Relaxed structures: TiNi3

In TiNi3, every Ti atom was replaced by Ga or Zr. Each began in the structure of TiNi3, and the atoms and the lattice relaxed within its symmetry.

TiNi3 (Pm-3m), relaxed in AM05 (VASP):
{"group": "Pm-3m", "cell": {"a": 3.553}, "sites": [["Ni", "3c", 0, 0.5, 0.5], ["Ti", "1a", 0, 0, 0]]}

TiNi3 (Pm-3m), relaxed in r2SCAN+rVV10 (VASP):
{"group": "Pm-3m", "cell": {"a": 3.566}, "sites": [["Ni", "3c", 0, 0.5, 0.5], ["Ti", "1a", 0, 0, 0]]}

GaNi3 (Pm-3m), spin-polarized, relaxed in PBEsol (GPAW):
{"group": "Pm-3m", "cell": {"a": 3.537}, "sites": [["Ga", "1a", 0, 0, 0], ["Ni", "3c", 0, 0.5, 0.5]]}

GaNi3 (Pm-3m), spin-polarized, relaxed in AM05 (VASP):
{"group": "Pm-3m", "cell": {"a": 3.524}, "sites": [["Ga", "1a", 0, 0, 0], ["Ni", "3c", 0, 0.5, 0.5]]}

GaNi3 (Pm-3m), spin-polarized, relaxed in r2SCAN+rVV10 (VASP):
{"group": "Pm-3m", "cell": {"a": 3.53}, "sites": [["Ga", "1a", 0, 0, 0], ["Ni", "3c", 0, 0.5, 0.5]]}

ZrNi3 (Pm-3m), relaxed in AM05 (VASP):
{"group": "Pm-3m", "cell": {"a": 3.693}, "sites": [["Ni", "3c", 0, 0.5, 0.5], ["Zr", "1a", 0, 0, 0]]}

ZrNi3 (Pm-3m), relaxed in r2SCAN+rVV10 (VASP):
{"group": "Pm-3m", "cell": {"a": 3.708}, "sites": [["Ni", "3c", 0, 0.5, 0.5], ["Zr", "1a", 0, 0, 0]]}

ZrNi3 (Pm-3m), relaxed in LDA (CP2K):
{"group": "Pm-3m", "cell": {"a": 3.655}, "sites": [["Ni", "3c", 0, 0.5, 0.5], ["Zr", "1a", 0, 0, 0]]}

ZrNi3 (Pm-3m), held on the lattice of TiNi3, spin-polarized, relaxed in PBEsol (GPAW):
{"group": "Pm-3m", "cell": {"a": 3.561}, "sites": [["Ni", "3c", 0, 0.5, 0.5], ["Zr", "1a", 0, 0, 0]]}

ZrNi3 (Pm-3m), held on the lattice of TiNi3, spin-polarized, relaxed in AM05 (VASP):
{"group": "Pm-3m", "cell": {"a": 3.553}, "sites": [["Ni", "3c", 0, 0.5, 0.5], ["Zr", "1a", 0, 0, 0]]}

ZrNi3 (Pm-3m), held on the lattice of TiNi3, spin-polarized, relaxed in r2SCAN+rVV10 (VASP):
{"group": "Pm-3m", "cell": {"a": 3.566}, "sites": [["Ni", "3c", 0, 0.5, 0.5], ["Zr", "1a", 0, 0, 0]]}

ZrNi3 (Pm-3m), held on the lattice of TiNi3, spin-polarized, relaxed in LDA (CP2K):
{"group": "Pm-3m", "cell": {"a": 3.52}, "sites": [["Ni", "3c", 0, 0.5, 0.5], ["Zr", "1a", 0, 0, 0]]}
